Relaxed structures: GeSiO4

Films of GeSiO4 with (001) faces were cut to different thicknesses. Each has the bulk's composition, and bare surfaces. Indices refer to the conventional cell of the ordered crystal (P21/c). On the tetragonal axes of the simpler crystal in which Si and Ge aren't told apart, (001) is of the type {101}. The in-plane lattice was held at the bulk's, and all atoms relaxed.

The (001) surface of GeSiO4 (P21/c), 4.7 Å film, relaxed in PBEsol (VASP):
12
Lattice="5.1181 0 0 0 4.3195 0 0 0 16.8857" pbc="T T F"
O 0.347 1.273 6.432
O 2.785 1.012 6.472
Ge 4.186 0.623 7.394
Si 1.599 1.565 7.419
O 4.427 3.268 7.807
O 1.882 3.058 7.987
O 1.234 0.898 8.899
O 3.807 1.109 9.079
Ge 4.048 2.783 9.492
Si 1.517 3.724 9.466
O 0.331 3.172 10.414
O 2.768 3.433 10.454

The (001) surface of GeSiO4 (P21/c), 7.0 Å film, relaxed in PBEsol (VASP):
18
Lattice="5.1181 0 0 0 4.3195 0 0 0 19.2244" pbc="T T F"
O 4.639 0.685 6.346
O 1.966 1.415 6.401
Ge 3.175 0.398 7.236
Si 0.587 1.59 7.253
O 4.79 2.83 7.838
O 2.233 3.484 8.065
O 0.794 0.992 8.837
O 3.301 1.071 8.95
Si 2.077 0 9.612
Ge 4.636 2.16 9.612
O 0.853 3.249 10.275
O 3.36 3.328 10.387
O 1.921 0.835 11.159
O 4.482 1.489 11.387
Si 3.567 2.73 11.971
Ge 0.979 3.921 11.988
O 2.188 2.904 12.823
O 4.633 3.634 12.878

The (001) surface of GeSiO4 (P21/c), 9.4 Å film, relaxed in PBEsol (VASP):
24
Lattice="5.1181 0 0 0 4.3195 0 0 0 21.5631" pbc="T T F"
O 4.754 0.72 6.384
O 2.08 1.445 6.429
Ge 3.271 0.362 7.244
Si 0.691 1.679 7.266
O 4.743 2.867 7.805
O 2.166 3.519 8.042
O 0.935 1.197 8.872
O 3.455 0.923 8.977
Ge 4.632 2.266 9.585
Si 2.092 4.311 9.622
O 0.681 3.515 10.294
O 3.178 3.113 10.408
O 2.014 0.954 11.156
O 4.511 1.355 11.269
Si 3.101 2.151 11.941
Ge 0.561 0.107 11.978
O 1.738 3.082 12.586
O 4.257 3.357 12.691
O 3.026 1.359 13.522
O 0.449 0.707 13.758
Ge 1.921 2.522 14.319
Si 4.502 3.838 14.297
O 3.112 3.605 15.134
O 0.438 2.88 15.179
